Relaxed structures: Y5AgIn4

In Y5AgIn4, every Ag atom was replaced by Li, Cu or Au. Each began in the structure of Y5AgIn4, and the atoms and the lattice relaxed within its symmetry.

Y5AgIn4 (P4/mmm), relaxed in PBEsol (GPAW):
{"group": "P4/mmm", "cell": {"a": 3.535, "c": 19.873}, "sites": [["Ag", "1d", 0.5, 0.5, 0.5], ["In", "2h", 0.5, 0.5, 0.1027], ["In", "2h", 0.5, 0.5, 0.3082], ["Y", "1a", 0, 0, 0], ["Y", "2g", 0, 0, 0.205], ["Y", "2g", 0, 0, 0.4088]]}

Y5LiIn4 (P4/mmm), relaxed in PBEsol (GPAW):
{"group": "P4/mmm", "cell": {"a": 3.576, "c": 19.636}, "sites": [["In", "2h", 0.5, 0.5, 0.1021], ["In", "2h", 0.5, 0.5, 0.3066], ["Li", "1d", 0.5, 0.5, 0.5], ["Y", "1a", 0, 0, 0], ["Y", "2g", 0, 0, 0.2031], ["Y", "2g", 0, 0, 0.403]]}

Y5CuIn4 (P4/mmm), relaxed in PBEsol (GPAW):
{"group": "P4/mmm", "cell": {"a": 3.489, "c": 19.933}, "sites": [["Cu", "1d", 0.5, 0.5, 0.5], ["In", "2h", 0.5, 0.5, 0.1045], ["In", "2h", 0.5, 0.5, 0.3131], ["Y", "1a", 0, 0, 0], ["Y", "2g", 0, 0, 0.2085], ["Y", "2g", 0, 0, 0.4168]]}

Y5AuIn4 (P4/mmm), relaxed in PBEsol (GPAW):
{"group": "P4/mmm", "cell": {"a": 3.545, "c": 19.692}, "sites": [["Au", "1d", 0.5, 0.5, 0.5], ["In", "2h", 0.5, 0.5, 0.1028], ["In", "2h", 0.5, 0.5, 0.308], ["Y", "1a", 0, 0, 0], ["Y", "2g", 0, 0, 0.2058], ["Y", "2g", 0, 0, 0.4115]]}
